CoPtF6 (P-31c)

The starting structure is a calculated one from the Alexandria database (agm005746122).

Method
We optimised the atoms and lattice with plane-wave r2SCAN in our DFT code, keeping the symmetry. For comparison we relaxed it with PBEsol (Quantum ESPRESSO), PBEsol+U (our DFT code; an effective U of 4 eV on Co d and 3.7 eV on Cr d (orthogonalised atomic orbitals)) and the machine-learned potential PET-OMat-S.

Computing times, on virtual CPUs of a shared AMD EPYC server
Method | k-points | One run
r2SCAN (our DFT code) | 6×6×3 | 75 s on 1 CPU
r2SCAN (VASP) | 6×6×3 | not given
PBEsol (Quantum ESPRESSO) | 6×6×3 | not given
PBEsol+U (our DFT code) | 6×6×3 | 60 s on 2 CPUs
r2SCAN+SOC (VASP) | 6×6×3 | not given
r2SCAN+rVV10 (our DFT code) | 6×6×3 | 52 s on 1 CPU
TASK (VASP) | 6×6×3 | not given
HISS (our DFT code) | 3×3×2 | 58 s on 2 CPUs
HSE06 (our DFT code) | 3×3×2 | 50 s on 2 CPUs
HSE06 (VASP) | 3×3×2 | not given
PET-OMat-S | n/a | under 1 s on 1 CPU
PBEsol+DMFT (w2dynamics) | 8×8×4 | not given
One run is the wall time to compute the 16-atom cell from scratch, at fixed geometry with those k-points, plus any analysis of its bands, orbitals and charges, which differs between methods. Semilocal runs correct the energies, forces and stresses of HISS (our DFT code), HSE06 (our DFT code) and HSE06 (VASP) for a coarse k-mesh, and a single run's time leaves them out. DMFT's k-points and times are for primitive cells, which can have fewer atoms, and one run covers its bands and all the iterations of its loop.

r2SCAN often misses the gap of magnetic compounds like this one. Bulk CoPtF6 was computed with parallel spins. At its relaxed geometry under PBEsol, one antiparallel start ends about 25 meV per magnetic atom higher, and no other order was tried.

Structure
The crystal is trigonal (P-31c). Its primitive cell in POSCAR format:
CoPtF6
1.0
2.4425 4.2305 0
-4.8849 0 0
0 0 9.1782
F Co Pt
12 2 2
Direct
0.3289 0.3266 0.1226
0.6711 0.6734 0.8774
0.6734 0.0023 0.1226
0.3266 0.9977 0.8774
0.9977 0.6711 0.1226
0.0023 0.3289 0.8774
0.9977 0.3266 0.3774
0.0023 0.6734 0.6226
0.3289 0.0023 0.3774
0.6711 0.9977 0.6226
0.6734 0.6711 0.3774
0.3266 0.3289 0.6226
0.6667 0.3333 0.25
0.3333 0.6667 0.75
0 0 0
0 0 0.5

Co has 6 F at 2.01 Å; Pt has 6 F at 1.96 Å.

Properties
Property | Method and value
Formation energy (eV/atom) | r2SCAN gives −1.831, PBEsol gives −1.484
Bulk modulus (GPa) | PBEsol+U gives 56, PET-OMat-S gives 46
Shear modulus (GPa) | PBEsol+U gives 28, PET-OMat-S gives 27

Experiment
A sample of this composition has been made, with a cell that fits R-3 (Wilhelm et al., 1975).

Stability
At 0 K, PBEsol+U finds no imaginary vibration at the zone centre.